Relaxed structures: Cs2NaInCl6

In Cs2NaInCl6, every In atom was replaced by Al, Sc or Y. Each began in the structure of Cs2NaInCl6, and the atoms and the lattice relaxed within its symmetry.

Cs2NaAlCl6 (Fm-3m), relaxed in vdW-DF2 (SIESTA):
{"group": "Fm-3m", "cell": {"a": 10.48}, "sites": [["Al", "4a", 0, 0, 0], ["Cl", "24e", 0, 0, 0.2318], ["Cs", "8c", 0.25, 0.25, 0.25], ["Na", "4b", 0, 0, 0.5]]}

Cs2NaScCl6 (Fm-3m), relaxed in vdW-DF2 (SIESTA):
{"group": "Fm-3m", "cell": {"a": 10.657}, "sites": [["Cl", "24e", 0, 0, 0.2381], ["Cs", "8c", 0.25, 0.25, 0.25], ["Na", "4b", 0, 0, 0.5], ["Sc", "4a", 0, 0, 0]]}

Cs2NaYCl6 (Fm-3m), relaxed in vdW-DF2 (SIESTA):
{"group": "Fm-3m", "cell": {"a": 10.887}, "sites": [["Cl", "24e", 0, 0, 0.2453], ["Cs", "8c", 0.25, 0.25, 0.25], ["Na", "4b", 0, 0, 0.5], ["Y", "4a", 0, 0, 0]]}
